Relaxed structures: MgZnSn2O6

In MgZnSn2O6 at 6 GPa, every Sn atom was replaced by Si, Ge or Hf. Each began in the structure of MgZnSn2O6, and the atoms and the lattice relaxed at 6 GPa within its symmetry.

MgZnSn2O6 (R3), at 6 GPa, relaxed in r2SCAN (VASP):
{"group": "R3", "cell": {"a": 5.239, "c": 13.871}, "sites": [["Mg", "3a", 0, 0, 0.3566], ["O", "9b", 0.0298, 0.3627, 0.4191], ["O", "9b", 0.0396, 0.6758, 0.9174], ["Sn", "3a", 0, 0, 0.1465], ["Sn", "3a", 0, 0, 0.8514], ["Zn", "3a", 0, 0, 0.6361]]}

MgZnSi2O6 (R3), at 6 GPa, relaxed in r2SCAN (VASP):
{"group": "R3", "cell": {"a": 4.707, "c": 13.506}, "sites": [["Mg", "3a", 0, 0, 0.3588], ["O", "9b", 0.0102, 0.3754, 0.4283], ["O", "9b", 0.0526, 0.7089, 0.9083], ["Si", "3a", 0, 0, 0.158], ["Si", "3a", 0, 0, 0.8407], ["Zn", "3a", 0, 0, 0.6327]]}

MgZnSi2O6 (R3), at 6 GPa, relaxed in PBEsol (VASP):
{"group": "R3", "cell": {"a": 4.718, "c": 13.521}, "sites": [["Mg", "3a", 0, 0, 0.3593], ["O", "9b", 0.0105, 0.3762, 0.4281], ["O", "9b", 0.0523, 0.7084, 0.9086], ["Si", "3a", 0, 0, 0.1581], ["Si", "3a", 0, 0, 0.8405], ["Zn", "3a", 0, 0, 0.6322]]}

MgZnGe2O6 (R3), at 6 GPa, relaxed in r2SCAN (VASP):
{"group": "R3", "cell": {"a": 4.919, "c": 13.627}, "sites": [["Ge", "3a", 0, 0, 0.1537], ["Ge", "3a", 0, 0, 0.8447], ["Mg", "3a", 0, 0, 0.358], ["O", "9b", 0.0168, 0.3703, 0.4243], ["O", "9b", 0.0474, 0.6974, 0.9126], ["Zn", "3a", 0, 0, 0.633]]}

MgZnHf2O6 (R3), at 6 GPa, relaxed in r2SCAN (VASP) (doubtful):
{"group": "R3", "cell": {"a": 5.26, "c": 13.831}, "sites": [["Hf", "3a", 0, 0, 0.1454], ["Hf", "3a", 0, 0, 0.8569], ["Mg", "3a", 0, 0, 0.6444], ["O", "9b", 0.0083, 0.7062, 0.75], ["O", "9b", 0.0298, 0.3628, 0.9138], ["Zn", "3a", 0, 0, 0.3619]]}

MgZnHf2O6 (R3), at 6 GPa, relaxed in PBEsol (VASP):
{"group": "R3", "cell": {"a": 5.257, "c": 13.781}, "sites": [["Hf", "3a", 0, 0, 0.1453], ["Hf", "3a", 0, 0, 0.8568], ["Mg", "3a", 0, 0, 0.6438], ["O", "9b", 0.0074, 0.7059, 0.7501], ["O", "9b", 0.0311, 0.3635, 0.9139], ["Zn", "3a", 0, 0, 0.3622]]}
